Computed properties of CsRb2ReO4 (P-42c)

CsRb2ReO4 was derived from CsRb2ReO4 (I-4) by rearranging the Rb and Cs atoms into a pattern of space group P-42c.

The geometry is from PBEsol (Quantum ESPRESSO, 45 Ry cutoff) under symmetry constraints. Single-point runs followed with the hybrid HSE06 (VASP). Values from the machine-learned potential SevenNet-0 follow a separate relaxation.

Computing times, on virtual CPUs of a shared Intel Xeon server
Method | k-points | One run
PBEsol (Quantum ESPRESSO) | 4×4×3 | 2.6 min on 8 CPUs
r2SCAN (GPAW) | 4×4×3 | not given
B1WC (VASP) | 2×2×2 | not given
HSE06 (VASP) | 2×2×2 | not given
SevenNet-0 | n/a | under 1 s on 1 CPU
One run is the wall time to compute the 16-atom cell from scratch, at fixed geometry with those k-points, plus any analysis of its bands, orbitals and charges, which differs between methods.

A machine-learned potential finds that this structure, once disturbed, distorts and gains at least 13 meV per atom. Spin-orbit coupling is left out of the properties listed below, though the crystal holds Re.

Property | PBEsol | HSE06 | SevenNet-0
Band gap (eV) | 1.95 | 3.34 | n/a
Formation energy (eV/atom) | −1.682 | n/a | −1.566
Volume per atom (Å³) | 21.59 | n/a | 23.42

In PBEsol the gap is nearly direct in this ordered cell; the conduction edge is mainly Re d and O p.

At 0 K, SevenNet-0 finds it unstable, with imaginary vibration at the zone centre (down to 32i cm⁻¹). In PBEsol another ordering, of space group I-42m, lies 8 meV/atom lower.

The crystal is tetragonal (P-42c). Its primitive cell in POSCAR format:
CsRb2ReO4
1.0
4.5907 0 -4.5907
4.5907 0 4.5907
0 -8.1964 0
O Rb Cs Re
8 4 2 2
Direct
0.2948 0.8178 0.701
0.7978 0.3148 0.201
0.2948 0.2022 0.799
0.7978 0.7052 0.299
0.1822 0.7052 0.201
0.6852 0.2022 0.701
0.1822 0.3148 0.299
0.6852 0.8178 0.799
0.99 0.01 0.5
0.99 0.51 0.75
0.49 0.01 0.25
0.99 0.01 0
0.49 0.51 0
0.49 0.51 0.5
0.49 0.01 0.75
0.99 0.51 0.25

Cs has 4 O at 2.88 Å; Rb has 4 O at 2.84 to 2.86 Å; Re has 4 O at 1.82 Å.